Relaxed structures: Cu3Se2Cl2

In Cu3Se2Cl2, a fraction x of the Se atoms was replaced by S. Every composition used one cell of 14 atoms with 4 of these sites, and the atoms and the lattice relaxed.

Cu3Se2Cl2 (I213), relaxed in r2SCAN (VASP):
{"group": "I2_13", "cell": {"a": 8.52}, "sites": [["Cl", "8a", 0.222, 0.278, 0.722], ["Cu", "12b", 0, 0.25, 0.8813], ["Se", "8a", 0.0244, 0.0244, 0.0244]]}

Cu3Se2Cl2 (I213), relaxed in PBEsol (GPAW):
{"group": "I2_13", "cell": {"a": 8.463}, "sites": [["Cl", "8a", 0.2223, 0.2777, 0.7223], ["Cu", "12b", 0, 0.25, 0.8785], ["Se", "8a", 0.0246, 0.0246, 0.0246]]}

Cu6Se3SCl4 (R3), relaxed in PBEsol (GPAW):
{"group": "R3", "cell": {"a": 11.865, "c": 7.314}, "sites": [["Cl", "3a", 0, 0, 0.4422], ["Cl", "9b", 0.1474, 0.7968, 0.8497], ["Cu", "9b", 0.1639, 0.4559, 0.0836], ["Cu", "9b", 0.1786, 0.7099, 0.5846], ["S", "3a", 0, 0, 0.9494], ["Se", "9b", 0.1512, 0.352, 0.3516]]}

Cu3SeSCl2 (C2), relaxed in PBEsol (GPAW):
{"group": "C2", "cell": {"a": 11.757, "b": 8.363, "c": 8.344, "beta": 134.7}, "sites": [["Cl", "4c", 0.2221, 0.2757, 0.7484], ["Cl", "4c", 0.223, 0.2202, 0.1946], ["Cu", "2a", 0, 0.3771, 0], ["Cu", "2b", 0, 0.1064, 0.5], ["Cu", "4c", 0.1146, 0.7609, 0.8686], ["Cu", "4c", 0.2389, 0.9998, 0.3746], ["S", "4c", 0.0255, 0.9738, 0.3046], ["Se", "4c", 0.0278, 0.5279, 0.2529]]}

Cu6SeS3Cl4 (R3), relaxed in PBEsol (GPAW):
{"group": "R3", "cell": {"a": 11.768, "c": 7.157}, "sites": [["Cl", "3a", 0, 0, 0.9476], ["Cl", "9b", 0.1487, 0.7963, 0.3535], ["Cu", "9b", 0.1554, 0.4535, 0.5964], ["Cu", "9b", 0.1691, 0.7143, 0.0684], ["S", "9b", 0.1459, 0.3508, 0.8511], ["Se", "3a", 0, 0, 0.4443]]}

Cu3S2Cl2 (I213), relaxed in PBEsol (GPAW):
{"group": "I2_13", "cell": {"a": 8.249}, "sites": [["Cl", "8a", 0.2223, 0.2777, 0.7223], ["Cu", "12b", 0, 0.25, 0.8921], ["S", "8a", 0.0299, 0.0299, 0.0299]]}
